Relaxed structures: ReB2

Hydrostatic pressure was applied to ReB2. The atoms and the lattice relaxed at each pressure.

ReB2 (P63/mmc), relaxed in LDA (GPAW):
{"group": "P6_3/mmc", "cell": {"a": 2.871, "c": 7.401}, "sites": [["B", "4f", "1/3", "2/3", 0.548], ["Re", "2c", "1/3", "2/3", 0.25]]}

ReB2 (P63/mmc), at 2 GPa, relaxed in r2SCAN (VASP):
{"group": "P6_3/mmc", "cell": {"a": 2.901, "c": 7.462}, "sites": [["B", "4f", "1/3", "2/3", 0.5479], ["Re", "2c", "1/3", "2/3", 0.25]]}

ReB2 (P63/mmc), at 2 GPa, relaxed in LDA (GPAW):
{"group": "P6_3/mmc", "cell": {"a": 2.865, "c": 7.392}, "sites": [["B", "4f", "1/3", "2/3", 0.548], ["Re", "2c", "1/3", "2/3", 0.25]]}

ReB2 (P63/mmc), at 2 GPa, relaxed in LAK (VASP):
{"group": "P6_3/mmc", "cell": {"a": 2.911, "c": 7.486}, "sites": [["B", "4f", "1/3", "2/3", 0.5472], ["Re", "2c", "1/3", "2/3", 0.25]]}

ReB2 (P63/mmc), at 4 GPa, relaxed in r2SCAN (VASP):
{"group": "P6_3/mmc", "cell": {"a": 2.895, "c": 7.452}, "sites": [["B", "4f", "1/3", "2/3", 0.5479], ["Re", "2c", "1/3", "2/3", 0.25]]}

ReB2 (P63/mmc), at 4 GPa, relaxed in LDA (GPAW):
{"group": "P6_3/mmc", "cell": {"a": 2.859, "c": 7.382}, "sites": [["B", "4f", "1/3", "2/3", 0.548], ["Re", "2c", "1/3", "2/3", 0.25]]}

ReB2 (P63/mmc), at 4 GPa, relaxed in LAK (VASP):
{"group": "P6_3/mmc", "cell": {"a": 2.905, "c": 7.476}, "sites": [["B", "4f", "1/3", "2/3", 0.5472], ["Re", "2c", "1/3", "2/3", 0.25]]}

ReB2 (P63/mmc), at 8 GPa, relaxed in r2SCAN (VASP):
{"group": "P6_3/mmc", "cell": {"a": 2.883, "c": 7.433}, "sites": [["B", "4f", "1/3", "2/3", 0.5478], ["Re", "2c", "1/3", "2/3", 0.25]]}

ReB2 (P63/mmc), at 8 GPa, relaxed in LDA (GPAW):
{"group": "P6_3/mmc", "cell": {"a": 2.848, "c": 7.364}, "sites": [["B", "4f", "1/3", "2/3", 0.5479], ["Re", "2c", "1/3", "2/3", 0.25]]}

ReB2 (P63/mmc), at 8 GPa, relaxed in LAK (VASP):
{"group": "P6_3/mmc", "cell": {"a": 2.893, "c": 7.457}, "sites": [["B", "4f", "1/3", "2/3", 0.5472], ["Re", "2c", "1/3", "2/3", 0.25]]}
